Relaxed structures from a DFT study of Cd on Cu's site in Cu2O (Pn-3m)

They can include metastable forms and reference structures, such as a clean host or a free molecule. Learned potentials proposed many of the starting structures, and made any amorphous part.

A periodic cell (CdCu35O18, charge +1), relaxed in r2SCAN:
54
Lattice="0 -4.2466 -8.4931 -8.4931 0 4.2466 -4.2466 8.4931 0" pbc="T T T"
Cd -0.008 -4.239 -8.49
O -3.198 1.074 -7.474
Cu -4.195 -2.115 -6.405
Cu -2.146 0.041 -6.379
Cu -4.236 2.134 -6.407
Cu -6.338 4.243 -6.398
O -5.249 -1.036 -5.372
O -1.11 -1.031 -5.313
O -9.576 3.217 -5.29
O -5.27 3.205 -5.342
Cu -4.234 0.039 -4.287
Cu -6.333 2.137 -4.29
Cu -4.203 4.237 -4.253
Cu -2.139 -2.112 -4.246
Cu -6.229 -2.008 -4.175
Cu -8.459 0.008 -4.237
Cu -2.122 2.12 -4.246
Cu -10.632 2.16 -4.242
Cu -8.498 4.261 -4.234
O -7.383 1.084 -3.216
O -3.23 1.117 -3.193
O -7.419 5.299 -3.185
O -7.244 -3.019 -3.033
Cu -2.243 -0.083 -2.227
Cu -4.313 6.255 -2.216
Cu -6.34 0.029 -2.132
Cu -8.441 2.1 -2.126
Cu -4.293 2.149 -2.118
Cu -6.388 4.218 -2.12
Cu -8.486 6.366 -2.128
Cu -8.4 -2.011 -2.033
Cu -10.482 4.327 -2.022
O -5.477 7.261 -1.221
O -5.307 -1.056 -1.072
O -9.506 3.125 -1.048
O -5.35 3.166 -1.03
Cu -6.505 6.258 -0.082
Cu -8.53 0.009 0.003
Cu -4.238 -0.014 -0.015
Cu -6.402 2.113 0.041
Cu -2.104 2.091 -0.003
Cu -8.5 4.208 0.038
Cu -4.274 4.244 -0.011
Cu -10.587 6.359 -0.008
O -3.164 1.033 1.043
O -7.466 1.044 1.091
O -11.613 5.272 1.058
O -7.489 5.291 1.12
Cu -10.583 4.206 2.133
Cu -6.371 4.248 2.12
Cu -6.402 0.008 2.151
Cu -8.498 2.115 2.159
Cu -8.543 6.368 2.157
O -9.534 3.173 3.23

A periodic cell (CdCu35O18, charge -1), relaxed in r2SCAN:
54
Lattice="0 -4.2466 -8.4931 -8.4931 0 4.2466 -4.2466 8.4931 0" pbc="T T T"
O -3.201 1.092 -7.374
Cu -2.117 -0.002 -6.365
Cu -4.459 -1.943 -6.31
Cu -4.321 2.121 -6.342
Cu -6.583 4.303 -6.28
O -0.989 -1.104 -5.422
O -5.427 -0.787 -5.29
O -5.414 3.207 -5.332
O -9.664 3.252 -5.294
Cu -2.006 -2.166 -4.314
Cu -4.229 4.181 -4.333
Cu -8.513 4.267 -4.271
Cu -6.193 -2.012 -4.155
Cu -8.547 0.053 -4.226
Cu -4.277 0.137 -4.208
Cu -10.608 2.116 -4.202
Cu -6.411 2.151 -4.226
Cu -2.141 2.046 -4.142
O -7.334 5.261 -3.266
O -7.404 1.03 -3.172
O -7.074 -3.175 -3.084
O -3.18 1.02 -3.041
Cu -4.153 6.145 -2.368
Cu -2.086 -0.237 -2.247
Cu -6.297 -0.025 -2.153
Cu -6.309 4.195 -2.173
Cu -8.361 6.361 -2.192
Cu -8.229 -2.099 -2.103
Cu -8.465 2.024 -2.066
Cu -10.339 4.209 -2.053
Cu -4.258 2.078 -2.004
O -5.24 7.103 -1.308
O -5.148 -1.03 -1.136
O -5.334 3.171 -0.991
O -9.495 3.023 -0.941
Cu -6.374 6.213 -0.182
Cu -10.46 6.352 -0.141
Cu -8.546 0.002 -0.038
Cu -4.36 0.094 0.073
Cu -6.459 2.152 0.054
Cu -2.376 2.276 0.098
Cu -8.511 4.204 0.062
Cu -4.261 4.256 0.058
Cd -0.504 0.298 0.162
O -11.495 5.196 0.827
O -7.551 5.45 1.007
O -7.57 1.1 1.077
O -3.422 1.187 1.205
Cu -6.453 0.054 2.101
Cu -10.579 4.25 2.091
Cu -6.516 4.437 2.12
Cu -8.592 6.5 2.095
Cu -8.625 2.173 2.153
O -9.655 3.227 3.279

A periodic cell (CdCu35O18, atomic moments summing to 0.9 μB), relaxed in r2SCAN:
54
Lattice="0 -4.2466 -8.4931 -8.4931 0 4.2466 -4.2466 8.4931 0" pbc="T T T"
Cd -0.456 -3.972 -8.33
O -3.2 1.079 -7.385
Cu -2.113 0.006 -6.355
Cu -4.301 2.132 -6.365
Cu -4.405 -1.98 -6.339
Cu -6.541 4.297 -6.299
O -0.989 -1.09 -5.395
O -5.392 -0.831 -5.319
O -9.657 3.247 -5.284
O -5.389 3.212 -5.347
Cu -2.017 -2.16 -4.305
Cu -6.412 2.154 -4.256
Cu -4.232 4.2 -4.321
Cu -8.514 4.265 -4.258
Cu -6.226 -2.007 -4.189
Cu -8.531 0.037 -4.215
Cu -4.28 0.114 -4.213
Cu -10.63 2.131 -4.202
Cu -2.136 2.057 -4.157
O -7.344 5.27 -3.258
O -7.402 1.049 -3.185
O -7.124 -3.157 -3.106
O -3.187 1.031 -3.064
Cu -4.145 6.195 -2.318
Cu -2.104 -0.209 -2.237
Cu -6.306 -0.007 -2.159
Cu -6.33 4.203 -2.157
Cu -8.383 6.356 -2.19
Cu -8.235 -2.077 -2.088
Cu -8.465 2.044 -2.084
Cu -10.404 4.203 -2.071
Cu -4.27 2.085 -2.023
O -5.261 7.155 -1.269
O -5.188 -1.049 -1.141
O -9.511 3.046 -0.969
O -5.338 3.172 -0.999
Cu -6.396 6.243 -0.156
Cu -10.483 6.338 -0.124
Cu -8.531 0.01 -0.013
Cu -4.341 0.058 0.044
Cu -8.521 4.218 0.04
Cu -4.263 4.254 0.045
Cu -6.452 2.159 0.064
Cu -2.321 2.225 0.089
O -11.522 5.209 0.877
O -7.55 5.431 1.021
O -7.55 1.106 1.102
O -3.38 1.141 1.165
Cu -6.457 0.055 2.132
Cu -10.592 4.227 2.105
Cu -6.487 4.421 2.115
Cu -8.6 6.478 2.107
Cu -8.608 2.159 2.179
O -9.642 3.211 3.287

A periodic cell (CdCu35O18, atomic moments summing to 0.9 μB), relaxed in r2SCAN:
54
Lattice="0 -4.2466 -8.4931 -8.4931 0 4.2466 -4.2466 8.4931 0" pbc="T T T"
O -3.128 1.16 -7.532
Cu -4.149 -2.194 -6.414
Cu -2.187 0.052 -6.42
Cu -4.197 2.147 -6.416
Cu -6.327 4.219 -6.391
Cu -6.295 -0.116 -6.339
O -9.482 3.255 -5.427
O -5.215 -1.179 -5.32
O -1.271 -1.03 -5.266
O -5.255 3.179 -5.33
Cu -8.478 0.012 -4.301
Cu -4.238 0.005 -4.315
Cu -6.328 2.117 -4.286
Cu -10.549 2.213 -4.343
Cu -8.448 4.232 -4.276
Cu -2.25 -2.144 -4.187
Cu -4.22 4.242 -4.238
Cu -6.279 -2.035 -4.086
O -3.221 1.119 -3.271
O -7.409 1.065 -3.24
O -7.484 5.246 -3.103
O -7.366 -2.972 -2.942
Cu -2.328 -0.084 -2.213
Cu -8.465 2.121 -2.182
Cu -4.231 2.163 -2.168
Cu -4.457 6.267 -2.173
Cu -6.385 0.018 -2.13
Cu -6.368 4.217 -2.079
Cu -8.542 6.349 -2.075
Cu -8.543 -1.995 -1.972
Cu -10.563 4.371 -1.997
O -5.626 7.261 -1.156
O -9.517 3.161 -1.112
O -5.344 -1.034 -1.04
O -5.245 3.189 -1.046
Cu -8.589 0.017 -0.073
Cu -10.608 2.133 -0.066
Cu -6.333 2.104 -0.053
Cu -2.063 2.116 -0.076
Cu -4.225 0.002 -0.017
Cu -8.479 4.154 0.024
Cu -4.179 4.275 -0.025
Cu -6.561 6.225 0
Cu -10.658 6.4 0.015
O -7.453 1.05 0.935
O -3.084 1.032 0.993
O -11.704 5.338 1.092
O -7.449 5.143 1.173
Cu -6.307 0.024 1.962
Cu -8.484 2.142 2.012
Cu -10.603 4.262 2.088
Cu -8.456 6.327 2.13
O -9.517 3.195 3.113
Cd -8.244 0.049 3.906

A periodic cell (CdCu35O18, atomic moments summing to 0.9 μB), relaxed in r2SCAN:
54
Lattice="0 -4.2466 -8.4931 -8.4931 0 4.2466 -4.2466 8.4931 0" pbc="T T T"
O -3.163 1.062 -7.507
Cu -4.16 -2.162 -6.435
Cu -2.144 0 -6.42
Cu -4.179 2.123 -6.402
Cu -6.282 4.198 -6.383
O -5.186 -1.031 -5.428
O -1.139 -1.061 -5.321
O -9.503 3.194 -5.34
O -5.21 3.175 -5.31
Cu -8.471 -0.007 -4.29
Cu -4.208 0.058 -4.322
Cu -10.579 2.141 -4.284
Cu -6.319 2.126 -4.298
Cu -2.115 2.097 -4.264
Cd -12.619 4.194 -4.27
Cu -8.439 4.229 -4.273
Cu -2.157 -2.144 -4.247
Cu -6.157 -1.954 -4.181
Cu -4.155 4.224 -4.239
O -7.39 1.062 -3.264
O -3.215 1.107 -3.194
O -7.423 5.272 -3.171
O -7.156 -2.919 -3.002
Cu -2.269 -0.125 -2.227
Cu -6.345 0.027 -2.16
Cu -8.45 2.074 -2.178
Cu -4.336 6.218 -2.241
Cu -4.27 2.134 -2.118
Cu -6.371 4.2 -2.119
Cu -8.483 6.367 -2.131
Cu -8.376 -1.985 -2.03
Cu -10.45 4.361 -2.027
O -5.511 7.206 -1.252
O -5.299 -1.033 -1.088
O -9.519 3.086 -1.098
O -5.33 3.148 -1.035
Cu -6.517 6.209 -0.112
Cu -8.527 -0.026 -0.032
Cu -4.223 -0.026 -0.009
Cu -2.067 2.039 -0.018
Cu -6.386 2.065 -0.001
Cu -8.504 4.132 0.012
Cu -4.228 4.214 -0.028
Cu -10.568 6.378 -0.018
O -7.449 1 1.043
O -3.115 0.978 1.049
O -7.489 5.217 1.078
O -11.578 5.285 1.055
Cu -6.348 -0.027 2.093
Cu -8.483 2.08 2.11
Cu -10.559 4.204 2.122
Cu -6.343 4.217 2.076
Cu -8.482 6.336 2.118
O -9.525 3.134 3.188

A periodic cell (CdCu35O18, charge -1), relaxed in r2SCAN:
54
Lattice="0 -4.2466 -8.4931 -8.4931 0 4.2466 -4.2466 8.4931 0" pbc="T T T"
O -3.173 1.143 -7.315
Cu -4.255 -2.021 -6.292
Cu -2.131 0.031 -6.289
Cu -6.321 0.052 -6.306
Cu -4.273 2.207 -6.276
Cu -6.39 4.303 -6.253
O -1.122 -1.074 -5.221
O -5.267 -0.95 -5.187
O -5.259 3.294 -5.153
Cu -8.631 4.105 -4.447
Cu -2.25 -2.224 -4.291
Cu -8.444 0.026 -4.253
Cu -10.64 2.079 -4.278
Cu -4.106 4.353 -4.186
Cu -6.296 -2.012 -4.087
Cu -4.142 0.076 -4.128
Cu -6.306 2.171 -4.142
O -7.601 5.105 -3.347
O -7.389 1.057 -3.149
O -7.367 -3.077 -3.049
O -2.998 1.06 -3.046
Cu -2.294 -0.451 -2.2
Cu -6.424 4.214 -2.195
Cu -4.498 6.16 -2.223
Cu -8.519 6.286 -2.229
Cu -6.26 0.039 -2.102
Cu -8.456 2.133 -2.101
Cu -4.099 2.176 -2.08
Cu -8.43 -2.04 -1.995
Cu -10.555 4.367 -1.999
O -6.121 6.416 -1.423
O -5.123 -0.997 -1.083
O -5.189 3.307 -1.116
O -9.513 3.199 -1.037
Cd -0.137 0.026 -0.359
Cu -6.263 2.23 -0.089
Cu -8.498 0.057 -0.036
Cu -4.102 0.065 0.037
Cu -2.134 2.269 0.048
Cu -8.389 4.258 -0.021
Cu -10.489 6.476 -0.033
Cu -10.519 2.146 0.081
Cu -4.173 4.307 0.061
Cu -6.191 6.843 0.467
O -7.376 1.174 0.919
O -7.302 5.302 1.025
O -11.542 5.473 1.093
O -3.158 1.197 1.154
Cu -6.406 0.014 1.978
Cu -8.422 2.215 2.036
Cu -8.443 6.33 2.027
Cu -10.547 4.32 2.128
O -9.681 7.303 2.984
O -9.505 3.209 3.166

A periodic cell (CdCu35O18, charge -1), relaxed in r2SCAN:
54
Lattice="0 -4.2466 -8.4931 -8.4931 0 4.2466 -4.2466 8.4931 0" pbc="T T T"
Cd -4.635 4.242 -8.018
O -3.19 1.108 -7.31
Cu -4.352 -2.004 -6.365
Cu -2.095 -0.012 -6.348
Cu -4.234 2.137 -6.176
Cu -6.516 4.209 -6.071
O -0.957 -1.098 -5.397
O -5.338 -0.77 -5.443
O -9.632 3.198 -5.287
O -5.308 3.183 -5.071
Cu -1.992 -2.155 -4.3
Cu -6.147 -1.958 -4.305
Cu -8.628 -0.056 -4.256
Cu -4.293 0.167 -4.26
Cu -10.632 2.102 -4.201
Cu -2.15 2.119 -4.166
Cu -8.507 4.233 -4.248
Cu -4.112 4.223 -4.159
Cu -6.454 2.125 -4.137
O -7.344 5.283 -3.266
O -7.026 -3.042 -3.168
O -7.565 1.01 -3.21
O -3.234 1.099 -3.089
Cu -4.083 6.297 -2.381
Cu -2.091 -0.1 -2.299
Cu -4.119 -2.062 -2.246
Cu -6.36 0.041 -2.211
Cu -8.195 -2.022 -2.147
Cu -8.547 2.059 -2.077
Cu -10.329 4.333 -2.082
Cu -6.317 4.272 -2.126
Cu -4.259 2.155 -1.999
O -5.219 7.279 -1.388
O -5.155 -0.925 -1.219
O -9.516 3.122 -0.958
O -5.302 3.259 -0.978
Cu -6.364 6.33 -0.293
Cu -10.405 6.436 -0.168
Cu -8.48 0.027 -0.052
Cu -6.396 2.201 0.049
Cu -8.465 4.276 -0.001
Cu -4.298 0.074 0.059
Cu -2.297 2.08 0.136
Cu -4.209 4.281 0.092
O -11.367 5.308 0.914
O -7.486 5.518 0.929
O -7.47 1.105 1.057
O -3.313 1.018 1.284
Cu -6.448 4.477 2.01
Cu -6.368 0.051 2.094
Cu -8.593 2.107 2.116
Cu -10.531 4.226 2.131
Cu -8.541 6.47 2.092
O -9.683 3.057 3.254

A periodic cell (CdCu79O40, charge +1), relaxed in r2SCAN:
120
Lattice="4.2466 8.4931 8.4931 8.4931 -4.2466 8.4931 4.2466 8.4931 -8.4931" pbc="T T T"
Cu 6.377 6.365 -4.236
Cu 4.264 8.507 -4.243
Cu 6.394 10.629 -4.217
O 5.293 5.311 -3.201
O 5.32 9.56 -3.175
Cu 2.141 4.28 -2.142
Cu 6.358 4.251 -2.139
Cu 4.251 6.383 -2.133
Cu 8.478 6.374 -2.132
Cu 6.378 8.498 -2.116
Cu 8.502 10.604 -2.116
O 3.236 3.243 -1.099
O 7.443 7.437 -1.058
O 7.416 11.654 -1.071
Cu 8.484 4.225 -0.018
Cu 4.291 4.281 -0.005
Cd 12.732 4.252 0.006
Cu 10.632 6.346 0.007
Cu 6.387 6.378 0.004
Cu 4.249 8.492 0
Cu 8.493 8.499 0.003
Cu 6.363 10.6 0.003
Cu 8.473 12.721 -0.016
Cu 2.256 2.236 0.073
O 9.564 5.277 1.044
O 9.532 13.81 1.026
O 5.333 1.062 1.079
O 5.341 5.324 1.08
O 5.305 9.546 1.071
O 9.547 9.565 1.059
O 1.238 1.219 1.211
Cu 4.291 2.14 2.144
Cu 8.482 2.111 2.138
Cu 6.396 4.25 2.13
Cu 10.635 4.237 2.106
Cu 2.15 4.28 2.138
Cu 4.256 6.375 2.123
Cu 8.517 6.358 2.113
Cu 6.374 8.49 2.123
Cu 10.6 8.511 2.126
Cu 8.479 10.612 2.127
Cu 6.355 12.705 2.141
Cu 10.595 12.753 2.099
Cu 8.499 14.875 2.1
Cu 2.251 0.081 2.232
Cu 12.829 6.477 2.223
O 3.239 -1.085 3.234
O 3.194 3.186 3.187
O 7.449 3.191 3.198
O 11.709 3.202 3.169
O 7.449 7.425 3.165
O 11.635 7.452 3.208
O 7.42 11.658 3.204
O 11.64 11.674 3.156
Cu 10.634 2.138 4.225
Cu 4.273 4.23 4.234
Cu 6.395 6.366 4.227
Cu 8.483 8.491 4.237
Cu 10.594 10.615 4.232
Cu 8.485 12.734 4.241
Cu 12.699 12.739 4.212
Cu 4.292 -0.004 4.285
Cu 8.504 0.003 4.252
Cu 6.396 2.121 4.262
Cu 8.505 4.248 4.258
Cu 10.596 6.372 4.267
Cu 12.716 8.505 4.257
Cu 6.354 10.601 4.268
O 5.352 1.062 5.34
O 9.568 1.08 5.288
O 5.359 5.28 5.282
O 9.539 5.317 5.33
O 5.278 9.538 5.324
O 9.541 9.547 5.297
O 13.795 9.549 5.305
O 13.754 13.819 5.264
Cu 4.171 6.259 6.272
Cu 12.699 10.595 6.349
Cu 14.745 12.651 6.261
Cu 8.489 -2.138 6.397
Cu 6.395 -0.017 6.399
Cu 8.511 2.126 6.369
Cu 6.392 4.224 6.368
Cu 10.614 4.251 6.37
Cu 8.469 6.382 6.384
Cu 12.735 6.362 6.37
Cu 6.348 8.502 6.391
Cu 10.594 8.487 6.364
Cu 14.84 8.458 6.355
Cu 8.508 10.627 6.355
O 15.759 11.514 7.282
O 7.443 3.171 7.439
O 11.685 3.194 7.421
O 11.65 7.414 7.413
O 11.657 11.674 7.413
O 7.458 -1.072 7.473
O 7.42 7.463 7.452
Cu 14.733 10.501 8.416
Cu 8.521 0.016 8.512
Cu 6.372 2.121 8.495
Cu 10.629 2.139 8.49
Cu 8.498 4.238 8.493
Cu 6.355 6.393 8.49
Cu 10.604 6.36 8.49
Cu 8.504 8.512 8.511
Cu 12.699 8.458 8.498
Cu 10.618 10.615 8.493
O 9.576 1.085 9.565
O 9.55 5.3 9.552
O 13.754 9.498 9.591
Cu 8.489 2.134 10.61
Cu 10.613 4.239 10.611
Cu 8.515 6.361 10.629
Cu 12.739 6.355 10.626
Cu 10.632 8.485 10.633
O 11.67 3.175 11.669
O 11.696 7.425 11.695
Cu 10.595 2.107 12.71
Cu 12.725 4.229 12.737
Cu 10.614 6.37 12.733

A periodic cell (CdCu79O40, charge -1), relaxed in r2SCAN:
120
Lattice="4.2466 8.4931 8.4931 8.4931 -4.2466 8.4931 4.2466 8.4931 -8.4931" pbc="T T T"
Cu 6.44 6.336 -4.177
Cu 6.427 10.677 -4.213
Cu 4.278 8.516 -4.148
O 5.392 5.281 -3.096
O 5.373 9.594 -3.149
Cu 2.127 4.224 -2.127
Cu 6.464 4.194 -2.063
Cu 4.302 6.347 -2.066
Cu 8.596 6.289 -2.105
Cu 6.42 8.481 -2.129
Cu 8.482 10.68 -2.136
O 3.233 3.222 -1.056
O 7.478 7.369 -1.115
O 7.428 11.771 -1.102
Cu 8.473 8.495 -0.057
Cu 6.359 10.702 -0.067
Cu 8.579 4.193 0.045
Cu 4.299 4.272 0.015
Cu 6.413 6.361 -0.004
Cu 10.578 6.43 0.001
Cu 8.517 12.754 0.021
Cu 2.238 2.191 0.1
O 5.306 1.076 1.03
O 5.282 9.642 0.985
O 9.469 9.625 1.001
O 5.355 5.328 1.089
O 9.564 5.342 1.106
O 9.557 13.827 1.108
O 1.212 1.12 1.162
Cu 10.49 8.481 2.007
Cu 4.283 2.15 2.128
Cu 8.517 2.099 2.096
Cu 2.144 4.244 2.121
Cu 6.416 4.254 2.144
Cu 4.234 6.346 2.133
Cu 8.444 6.397 2.099
Cu 12.775 6.365 2.127
Cu 6.326 8.581 2.055
Cu 8.463 10.707 2.093
Cu 2.232 0.055 2.225
Cu 10.608 4.236 2.193
Cu 10.633 12.775 2.158
Cu 8.449 14.891 2.16
O 11.448 7.281 3.007
O 7.388 7.517 3.106
O 3.24 -1.1 3.24
O 3.253 3.235 3.203
O 7.484 3.172 3.183
O 11.713 11.727 3.214
O 7.465 11.791 3.193
O 11.696 3.214 3.315
Cu 12.516 8.341 4.04
Cu 8.454 -0.032 4.218
Cu 6.386 2.141 4.245
Cu 4.358 4.283 4.244
Cu 10.497 6.288 4.218
Cu 6.387 6.459 4.216
Cu 8.434 8.56 4.195
Cu 10.628 10.647 4.246
Cu 6.386 10.668 4.17
Cu 4.284 0 4.278
Cu 10.631 2.109 4.319
Cu 8.512 4.225 4.286
Cu 12.827 12.716 4.315
Cu 8.55 12.785 4.292
O 13.591 9.349 5.081
O 5.309 9.576 5.177
O 9.534 1.001 5.292
O 5.315 1.103 5.326
O 5.415 5.372 5.313
O 9.525 9.573 5.264
O 9.522 5.284 5.402
O 13.96 13.691 5.418
Cu 3.977 6.073 6.24
Cu 12.646 10.46 6.24
Cu 8.516 -2.113 6.291
Cu 14.718 8.44 6.278
Cu 6.333 8.524 6.3
Cu 10.572 8.492 6.33
Cu 14.681 12.201 6.274
Cu 6.378 0.01 6.358
Cu 8.496 2.083 6.358
Cu 10.622 4.222 6.424
Cu 6.425 4.274 6.381
Cu 8.45 6.387 6.412
Cu 12.763 6.394 6.382
Cu 8.515 10.65 6.357
O 15.1 10.577 7.047
O 7.444 -1.08 7.39
O 7.464 3.171 7.424
O 11.621 7.423 7.398
O 7.365 7.478 7.418
O 11.802 11.605 7.441
O 11.689 3.142 7.463
Cu 12.711 8.491 8.437
Cu 8.477 0.002 8.463
Cu 10.605 2.104 8.528
Cu 6.336 2.16 8.46
Cu 8.507 4.226 8.507
Cu 12.736 4.266 8.471
Cu 6.36 6.374 8.499
Cu 10.593 6.363 8.487
Cu 8.479 8.508 8.465
Cu 10.676 10.584 8.475
Cu 15.027 10.956 8.947
O 13.777 9.526 9.505
O 9.52 1.039 9.564
O 9.57 5.286 9.567
Cu 8.484 2.136 10.628
Cu 10.606 4.194 10.625
Cu 8.526 6.344 10.645
Cu 12.699 6.409 10.572
Cu 10.581 8.489 10.6
Cu 14.86 8.548 10.6
O 11.627 3.106 11.697
O 11.611 7.406 11.67
Cu 10.485 1.983 12.639
Cu 12.721 4.215 12.678
Cu 10.66 6.292 12.783
Cd 12.573 4.187 16.681

A periodic cell (CdCu79O40, atomic moments summing to 0.9 μB), relaxed in r2SCAN:
120
Lattice="4.2466 8.4931 8.4931 8.4931 -4.2466 8.4931 4.2466 8.4931 -8.4931" pbc="T T T"
Cu 4.236 8.467 -4.264
Cu 6.426 10.573 -4.285
Cu 6.374 6.295 -4.2
O 5.271 5.269 -3.159
O 5.349 9.508 -3.238
Cu 8.511 10.603 -2.155
Cu 6.404 12.687 -2.194
Cu 6.379 4.212 -2.138
Cu 4.217 6.368 -2.138
Cu 8.514 6.355 -2.093
Cu 6.407 8.486 -2.145
O 3.168 3.29 -1.162
O 7.465 7.455 -1.056
O 7.487 11.685 -1.087
Cu 4.238 4.306 -0.066
Cu 2.289 2.19 0.014
Cu 8.421 4.289 0.001
Cu 6.382 6.395 -0.016
Cu 10.458 6.479 0.039
Cu 8.494 8.527 0.024
Cu 6.393 10.642 -0.047
Cu 8.527 12.744 0.003
Cd 12.325 4.507 0.105
Cu 10.59 10.624 0.079
O 5.37 1.066 1.004
O 5.322 5.312 1.02
O 5.282 9.611 0.987
O 1.369 1.093 1.144
O 9.399 5.384 1.108
O 9.518 9.575 1.135
O 9.547 13.843 1.075
Cu 4.315 2.13 2.071
Cu 8.484 2.17 2.082
Cu 2.16 4.236 2.09
Cu 6.384 4.266 2.1
Cu 10.488 4.299 2.149
Cu 4.271 6.382 2.077
Cu 10.627 8.493 2.125
Cu 6.332 8.611 2.106
Cu 8.449 10.674 2.144
Cu 10.609 12.762 2.119
Cu 8.458 14.886 2.125
Cu 2.318 -0.039 2.201
Cu 12.987 6.401 2.16
Cu 8.409 6.495 2.171
O 3.22 3.156 3.138
O 11.621 3.225 3.149
O 11.729 7.383 3.088
O 11.693 11.688 3.147
O 7.469 3.24 3.175
O 7.407 7.625 3.212
O 7.354 11.718 3.186
O 3.258 -1.193 3.267
Cu 4.346 4.186 4.144
Cu 8.43 0.009 4.218
Cu 6.404 2.152 4.209
Cu 10.546 2.172 4.202
Cu 8.517 4.317 4.234
Cu 6.441 6.435 4.211
Cu 10.659 6.394 4.206
Cu 12.764 8.452 4.167
Cu 10.648 10.653 4.246
Cu 8.442 12.75 4.246
Cu 4.287 -0.051 4.268
Cu 8.51 8.605 4.29
Cu 6.291 10.663 4.257
Cu 12.739 12.723 4.253
O 9.467 1.118 5.25
O 5.49 5.196 5.164
O 13.835 9.497 5.225
O 5.334 1.084 5.256
O 9.57 5.392 5.292
O 5.254 9.602 5.348
O 9.612 9.614 5.348
O 13.798 13.765 5.339
Cu 4.339 6.188 6.181
Cu 14.855 12.548 6.226
Cu 10.563 0.086 6.299
Cu 10.619 4.303 6.335
Cu 12.795 6.348 6.3
Cu 10.679 8.507 6.346
Cu 12.79 10.582 6.292
Cu 8.427 -2.076 6.406
Cu 6.355 0.039 6.368
Cu 8.449 2.137 6.385
Cu 6.462 4.211 6.362
Cu 8.5 6.441 6.357
Cu 6.361 8.534 6.358
Cu 8.512 10.69 6.351
O 15.927 11.403 7.19
O 11.661 3.216 7.385
O 11.731 7.402 7.362
O 7.406 7.461 7.425
O 11.748 11.659 7.367
O 7.369 -1.008 7.481
O 7.429 3.164 7.514
Cu 14.846 10.452 8.323
Cu 12.737 4.262 8.444
Cu 10.655 6.37 8.431
Cu 12.745 8.483 8.445
Cu 10.693 10.61 8.445
Cu 8.485 0.044 8.495
Cu 10.623 2.156 8.469
Cu 8.518 4.244 8.514
Cu 6.394 6.367 8.498
Cu 8.512 8.51 8.459
O 9.593 1.074 9.539
O 9.616 5.316 9.514
O 13.761 9.573 9.518
Cu 8.519 2.124 10.599
Cu 10.675 4.246 10.57
Cu 8.555 6.318 10.624
Cu 12.706 6.37 10.588
Cu 10.623 8.479 10.588
Cu 14.803 8.515 10.591
O 11.72 3.189 11.651
O 11.637 7.398 11.676
Cu 10.648 2.089 12.668
Cu 12.754 4.278 12.72
Cu 10.598 6.331 12.754

A periodic cell (CdCu35O18, charge -1), relaxed in r2SCAN:
54
Lattice="0 -4.2466 -8.4931 -8.4931 0 4.2466 -4.2466 8.4931 0" pbc="T T T"
Cd -0.055 -4.222 -8.456
O -3.2 1.07 -7.447
Cu -4.23 -2.13 -6.413
Cu -2.169 0.002 -6.385
Cu -4.243 2.123 -6.358
Cu -6.366 4.223 -6.331
O -5.239 -1.006 -5.391
O -1.142 -1.061 -5.313
O -9.594 3.217 -5.323
O -5.264 3.199 -5.274
Cu -2.165 -2.164 -4.262
Cu -4.243 0.095 -4.319
Cu -8.469 4.213 -4.282
Cu -8.499 0.035 -4.249
Cu -2.123 2.12 -4.242
Cu -10.633 2.151 -4.244
Cu -6.345 2.15 -4.245
Cu -4.168 4.225 -4.231
Cu -6.149 -1.953 -4.119
O -7.402 1.071 -3.216
O -3.241 1.135 -3.194
O -7.438 5.248 -3.193
O -7.117 -2.923 -2.935
Cu -2.3 -0.147 -2.288
Cu -4.361 6.2 -2.293
Cu -6.341 0.039 -2.126
Cu -8.458 2.083 -2.131
Cu -4.274 2.154 -2.097
Cu -6.373 4.199 -2.13
Cu -8.474 6.359 -2.137
Cu -8.341 -1.971 -1.987
Cu -10.403 4.375 -1.971
O -5.565 7.153 -1.341
O -5.266 -1.018 -1.082
O -9.485 3.102 -1.03
O -5.332 3.172 -1.018
Cu -6.544 6.207 -0.145
Cu -8.564 0.015 -0.029
Cu -4.272 0.03 0.028
Cu -6.402 2.099 0.01
Cu -2.124 2.11 0.015
Cu -4.235 4.219 0.009
Cu -10.55 6.404 -0.011
Cu -8.485 4.168 0.074
O -7.494 1.053 1.036
O -11.563 5.29 1.032
O -3.17 1.033 1.082
O -7.496 5.294 1.126
Cu -6.397 0.031 2.098
Cu -8.51 2.132 2.124
Cu -10.557 4.244 2.136
Cu -6.381 4.259 2.122
Cu -8.524 6.399 2.153
O -9.545 3.185 3.22

A periodic cell (CdCu35O18, charge -1), relaxed in r2SCAN:
54
Lattice="0 -4.2466 -8.4931 -8.4931 0 4.2466 -4.2466 8.4931 0" pbc="T T T"
O -3.071 1.209 -7.447
Cu -4.192 -2.095 -6.394
Cu -2.134 0.054 -6.376
Cu -4.184 2.167 -6.352
Cu -6.404 4.285 -6.361
Cu -6.352 -0.051 -6.273
O -9.6 3.354 -5.474
O -5.304 3.215 -5.351
O -5.242 -1.096 -5.269
O -1.234 -1.062 -5.233
Cu -4.224 0.048 -4.26
Cu -8.496 0.066 -4.31
Cu -6.329 2.134 -4.291
Cu -10.566 2.256 -4.343
Cu -8.51 4.267 -4.319
Cu -4.253 4.273 -4.275
Cu -2.256 -2.152 -4.166
Cu -6.272 -2.011 -4.038
O -7.365 1.045 -3.246
O -3.142 1.11 -3.228
O -7.515 5.218 -3.115
O -7.354 -3.017 -2.937
Cu -2.302 -0.158 -2.182
Cu -8.422 2.116 -2.215
Cu -4.152 2.207 -2.174
Cu -6.315 0.031 -2.137
Cu -6.337 4.239 -2.106
Cu -8.525 6.346 -2.058
Cu -4.451 6.271 -2.143
Cu -10.546 4.345 -2.007
Cu -8.508 -2.035 -1.948
O -9.476 3.149 -1.139
O -5.132 3.297 -1.087
O -5.635 7.178 -1.078
O -5.28 -0.995 -1.022
Cu -6.257 2.204 -0.156
Cu -8.565 0.071 -0.119
Cu -10.57 2.139 -0.064
Cu -4.22 0.098 0.003
Cu -2.076 2.258 -0.044
Cu -8.511 4.204 0.014
Cu -4.1 4.352 0.002
Cu -10.648 6.455 -0.005
Cu -6.588 6.176 0.062
O -7.447 1.208 0.783
O -3.106 1.154 1.017
O -11.739 5.397 1.027
O -7.544 5.169 1.243
Cu -6.356 0.139 1.851
Cu -8.507 2.299 1.874
Cu -10.638 4.371 2.073
Cu -8.531 6.423 2.13
O -9.543 3.302 3.069
Cd -8.379 0.329 3.719
